Relaxed structures: WMoN2

One point defect at a time was put into WMoN2: N vacancy (next to 2 Mo and 4 W); Mo vacancy; Mo-on-W antisite. The perfect cell has 32 atoms. Its lattice was held, and the atoms relaxed.

A neutral Mo-on-W antisite in WMoN2 (Pmm2), 32-atom cell, relaxed in PBE:
{"group": "Fmm2", "cell": {"a": 11.477, "b": 11.511, "c": 9.951}, "sites": [["Mo", "4a", 0, 0, 0.5055], ["Mo", "8d", 0.1234, 0, 0.7464], ["Mo", "8d", 0.1248, 0, 0.247], ["Mo", "16e", 0.1258, 0.2494, 0.2477], ["N", "8c", 0, 0.1241, 0.1644], ["N", "8c", 0, 0.1292, 0.6658], ["N", "16e", 0.125, 0.1243, 0.9191], ["N", "16e", 0.1261, 0.1276, 0.4185], ["N", "16e", 0.2494, 0.1245, 0.6641], ["W", "4a", 0, 0, 0.0022], ["W", "8b", 0.25, 0.25, 0.0023], ["W", "8c", 0, 0.2496, 0.5024], ["W", "8d", 0.2493, 0, 0.5023]]}
